Ag2CuInS4 (I-42m)

Ag2CuInS4 was modelled from Ag2CuInS4 (I-4) by rearranging the Cu and Ag atoms into a pattern of space group I-42m.

How was it computed?
VASP relaxed the cell in r2SCAN, with PBE PAW potentials (S, Cu, Ag, In_d), a 500 eV cutoff, Gaussian smearing of 0.1 eV. That geometry also served for the hybrid HSE06 (VASP). A copy was also relaxed with PBEsol (VASP).

Computing times, on virtual CPUs of a shared AMD EPYC server
Method | k-points | One run
r2SCAN (VASP) | 9×9×9 | not given
r2SCAN (GPAW) | 9×9×9 | 31 min on 8 CPUs
PBEsol (VASP) | 9×9×9 | not given
r2SCAN-L (VASP) | 9×9×9 | not given
HSE06 (VASP) | 8×8×8 | not given
PBEsol+DMFT (w2dynamics) | 6×6×6 | not given
One run is the wall time to compute the 8-atom cell from scratch, at fixed geometry with those k-points, plus any analysis of its bands, orbitals and charges, which differs between methods. HSE06 (VASP) takes its exact exchange from every second k-point along each axis. DMFT's k-points and times are for primitive cells, which can have fewer atoms, and one run covers its bands and all the iterations of its loop.

The formation energy's elemental references include the S8 molecule. HSE06 tends to make a metal's bands too wide and its moments too large, so a GGA is often nearer to measurement. The density of states is a broadened average over interpolated bands, and can be 20% or more from the value at the Fermi level itself. A review of the runs doubts the density of states, as the average over energy may be far from the value at the Fermi level itself, and can even change the other way.

Where are the atoms?
The crystal is tetragonal (I-42m). Its primitive cell in fractional coordinates:
a, b, c = 7.033, 7.033, 7.033 Å; α, β, γ = 134.31°, 134.31°, 66.61°
S 0.849 0.8842 0.4669
S 0.0827 0.5827 0.9317
S 0.3842 0.349 0.4669
S 0.6178 0.1178 0.002
Ag 0.4834 0.4834 0.9669
Ag 0.9834 0.9834 0.9669
Cu 0.7334 0.2334 0.4669
In 0.2334 0.7334 0.4669

What does the calculation predict?
Property | Method and value
Formation energy (eV/atom) | r2SCAN gives −0.317, PBEsol gives −0.227
Volume per atom (Å³) | r2SCAN gives 21.91, PBEsol gives 21.28
Density of states at E_F (states/eV per atom) | r2SCAN gives 0.69, HSE06 gives 0.57, PBEsol gives 0.66

It has no band gap in r2SCAN, and the states at the Fermi level are mainly S p, Ag d and Cu d. It has none in HSE06 either. Dynamical mean-field theory (PBEsol+DMFT in w2dynamics; U = 9.4 eV and J = 0.98 eV on Cu d; a static U of 3 eV on S p) describes the paramagnet at 600 K. Such results depend on U and J, and some true Mott insulators stay metals. The paramagnet is a Fermi liquid. It has a mass enhancement of 1.0 and no large unscreened d moment.

What is known of its stability?
At 0 K, the machine-learned potential PET-OMat-S finds no imaginary vibration in a supercell of 64 atoms.